Computed properties of MnFeOS (R3m)

The starting structure is that of FeO (Fm-3m), with half of the Fe replaced by Mn and half of the O replaced by S in one ordered arrangement.

We optimised the atoms and lattice with plane-wave PBEsol in VASP, keeping the symmetry. We then ran PBE+U (GPAW; U = 4.0 eV on Fe 3d, U = 3.9 eV on Mn 3d) on the result. For comparison we relaxed it with the machine-learned potential PET-OMat-S.

Computing times, on virtual CPUs of a shared server
Method | k-points | One run
PBEsol (VASP) | 14×14×14 | not given
PBE+U (GPAW) | 14×14×14 | 13 min on 8 CPUs
PET-OMat-S | n/a | under 1 s on 1 CPU
One run is the wall time to compute the 4-atom cell from scratch, at fixed geometry with those k-points, plus any analysis of its bands, orbitals and charges, which differs between methods.

A machine-learned potential finds that this structure, once disturbed, distorts and gains at least 57 meV per atom. The density of states is a broadened average over interpolated bands, and can be 20% or more from the value at the Fermi level itself. The formation energy's elemental references include antiferromagnetic fcc Mn and the S8 molecule. Bulk MnFeOS was computed with parallel spins. At its relaxed geometry under PBEsol, one antiparallel start ends about 15 meV per magnetic atom higher, and no other order was tried.

The crystal is trigonal (R3m). Its primitive cell in JSON:
{"lattice_angstrom": [[-3.2075, 0.0, 0.0], [1.6037, -2.7777, 0.0], [1.6037, 0.9259, 5.2664]], "species": ["O", "S", "Mn", "Fe"], "fractional": [[0.4976, 0.2488, 0.7463], [0.4987, 0.7494, 0.2481], [0.0326, 0.5163, 0.5488], [0.9711, 0.9856, 0.9567]]}

Property | Method and value
Formation energy (eV/atom) | PBEsol gives −0.605
Spin moment per atom (μB) | PBEsol gives 1.77, PBE+U gives 2.17
Volume per atom (Å³) | PBEsol gives 11.73, PET-OMat-S gives 14.34
Density of states at E_F (states/eV per atom) | PBEsol gives 0.87, PBE+U gives 0.45

It has no band gap in PBEsol, and the states at the Fermi level are mainly Fe d and Mn d. In GPAW, PBEsol gives a formation energy of −0.551 eV/atom.

At 0 K, PET-OMat-S finds it unstable, with imaginary vibration at the zone centre (down to 74i cm⁻¹).